Relaxed structures: La4Au2Ag3

One point defect at a time was put into La4Au2Ag3: Ag vacancy (11-fold site); Au-on-La antisite (7-fold site). The perfect cell has 36 atoms. Its lattice was held, and the atoms relaxed.

La4Au2Ag3 (P-3m1), relaxed in PBEsol:
{"group": "P-3m1", "cell": {"a": 5.1, "c": 9.819}, "sites": [["Ag", "1a", 0, 0, 0], ["Ag", "2d", "1/3", "2/3", 0.5106], ["Au", "2d", "1/3", "2/3", 0.8144], ["La", "2c", 0, 0, 0.3451], ["La", "2d", "1/3", "2/3", 0.1306]]}

A neutral Ag vacancy (11-fold site) in La4Au2Ag3 (P-3m1), 36-atom cell, relaxed in PBEsol:
{"group": "P3m1", "cell": {"a": 10.2, "c": 9.819}, "sites": [["Ag", "1a", 0, 0, 0.519], ["Ag", "1b", "1/3", "2/3", 0.0152], ["Ag", "3d", 0.0027, 0.5013, 0.4939], ["Ag", "3d", 0.1659, 0.3318, 0.4798], ["Ag", "3d", 0.3142, 0.1571, 0.9854], ["Au", "1a", 0, 0, 0.8182], ["Au", "1c", "2/3", "1/3", 0.4282], ["Au", "3d", 0.1728, 0.3456, 0.1689], ["Au", "3d", 0.5092, 0.0185, 0.8094], ["La", "1a", 0, 0, 0.1341], ["La", "1b", "1/3", "2/3", 0.3366], ["La", "1b", "1/3", "2/3", 0.6511], ["La", "1c", "2/3", "1/3", 0.9346], ["La", "3d", 0.1709, 0.3417, 0.8523], ["La", "3d", 0.3244, 0.1622, 0.3303], ["La", "3d", 0.3611, 0.1806, 0.6455], ["La", "3d", 0.5105, 0.021, 0.1332]]}

A neutral Au-on-La antisite (7-fold site) in La4Au2Ag3 (P-3m1), 36-atom cell, relaxed in PBEsol:
{"group": "P3m1", "cell": {"a": 10.2, "c": 9.819}, "sites": [["Ag", "1a", 0, 0, 0.5181], ["Ag", "1b", "1/3", "2/3", 0.0218], ["Ag", "1c", "2/3", "1/3", 0.5067], ["Ag", "3d", 0.0019, 0.5009, 0.5049], ["Ag", "3d", 0.1667, 0.3334, 0.4929], ["Ag", "3d", 0.3244, 0.1622, 0.9865], ["Au", "1a", 0, 0, 0.816], ["Au", "1c", "2/3", "1/3", 0.2316], ["Au", "1c", "2/3", "1/3", 0.9136], ["Au", "3d", 0.1719, 0.3438, 0.181], ["Au", "3d", 0.5098, 0.0197, 0.8073], ["La", "1a", 0, 0, 0.1242], ["La", "1b", "1/3", "2/3", 0.3398], ["La", "1b", "1/3", "2/3", 0.6623], ["La", "3d", 0.1721, 0.3443, 0.8614], ["La", "3d", 0.3241, 0.162, 0.3463], ["La", "3d", 0.3481, 0.174, 0.6633], ["La", "3d", 0.5118, 0.0236, 0.1117]]}
